Relaxed structures: AuInTe2

Films of AuInTe2 with (11-20) faces were cut to different thicknesses. Each has the bulk's composition, and bare surfaces. Indices refer to the conventional cell of the ordered crystal (P3m1). The in-plane lattice was held at the bulk's, and all atoms relaxed.

The (11-20) surface of AuInTe2 (P3m1), 4.5 Å film, relaxed in PBEsol (GPAW):
8
Lattice="7.3418 0 0 0 7.8603 0 0 0 15.2709" pbc="T T F"
Te 0.777 3.84 5.947
Te 4.755 6.729 6.738
In 3.133 4.578 7.214
Au 0.483 1.884 7.64
Au 0.483 5.814 7.631
In 3.133 0.648 8.057
Te 4.755 2.799 8.533
Te 0.777 7.77 9.324

The (11-20) surface of AuInTe2 (P3m1), 6.8 Å film, relaxed in PBEsol (GPAW):
12
Lattice="7.3418 0 0 0 7.8603 0 0 0 17.5419" pbc="T T F"
Te 0.699 3.405 6.177
Te 4.953 6.622 6.571
In 2.964 4.709 7.04
Au 0.313 5.811 7.256
Te 0.963 0.045 8.771
In 3.814 0.16 8.771
Au 0.256 2.911 8.771
Te 4.552 2.95 8.771
Au 0.313 5.811 10.286
In 2.964 4.709 10.502
Te 4.953 6.622 10.971
Te 0.699 3.405 11.365

The (11-20) surface of AuInTe2 (P3m1), 9.1 Å film, relaxed in PBEsol (GPAW):
16
Lattice="7.3418 0 0 0 7.8603 0 0 0 19.8128" pbc="T T F"
Te 0.698 3.499 5.935
Te 4.876 6.471 6.774
In 2.879 4.551 7.197
Au 0.278 5.745 7.374
Te 4.675 2.775 8.646
Au 0.421 3.022 8.567
Te 0.821 0.036 8.806
In 3.647 0.1 8.804
Te 0.821 3.967 11.006
In 3.647 4.03 11.009
Te 4.675 6.705 11.167
Au 0.421 6.953 11.246
Au 0.278 1.815 12.439
In 2.879 0.621 12.616
Te 4.876 2.541 13.039
Te 0.698 7.429 13.878
